Crystal record: YZn2Al (Amm2)

This crystal was built from YZn2Ga (Amm2) by replacing Ga by Al.

Method
Structure relaxed by r2SCAN in a DFT program. Relaxed separately: PBEsol.

Computing times, on virtual CPUs of a shared AMD EPYC server
Method | k-points | One run
r2SCAN | 6×10×10 | 2.1 min on 1 CPU
PBEsol | 6×10×10 | 85 s on 1 CPU
r2SCAN+SOC | 6×10×10 | 2.9 min on 2 CPUs
HSE06 | 5×8×8 | 1.8 min on 6 CPUs
One run is the wall time to compute the 8-atom cell from scratch, at fixed geometry with those k-points, plus any analysis of its bands, orbitals and charges, which differs between methods.

The resistivity is only the part that phonons cause in a perfect, ordered crystal, by the Boltzmann equation with harmonic phonons and no thermal expansion. In tests, half of 74 compounds measured 1.1 to 2 times r2SCAN's value, or 1.2 to 2.1 times PBEsol's, in part from their defects. A quarter measured more, carbides often several times as much, and a few about a third less than was computed. The mean over directions is the inverse of the mean conductivity, and is near a polycrystal's value.

Structure
{"space_group": "Amm2 (No. 38)", "abc_angstrom": [6.614, 4.4, 10.151], "angles": [90, 90, 90], "sites": [["Zn", "2a", 0, 0, 0.2991], ["Zn", "2b", 0.5, 0, 0.8946], ["Zn", "4c", 0.1907, 0, 0.7209], ["Al", "4c", 0.3038, 0, 0.4764], ["Y", "2a", 0, 0, 0.0035], ["Y", "2b", 0.5, 0, 0.1885]]}

Properties
Property | Method and value
Formation energy (eV/atom) | r2SCAN gives −0.434, PBEsol gives −0.403
Volume per atom (Å³) | r2SCAN gives 18.46, PBEsol gives 18.03
Resistivity from phonons at 300 K (mean over directions), in μΩ cm | r2SCAN gives 34.4, PBEsol gives 35.1
Bulk modulus (GPa) | PBEsol gives 83

It has no band gap in r2SCAN. It has none in HSE06 either.

Stability
At 0 K, r2SCAN finds no imaginary vibration in a supercell of 144 atoms.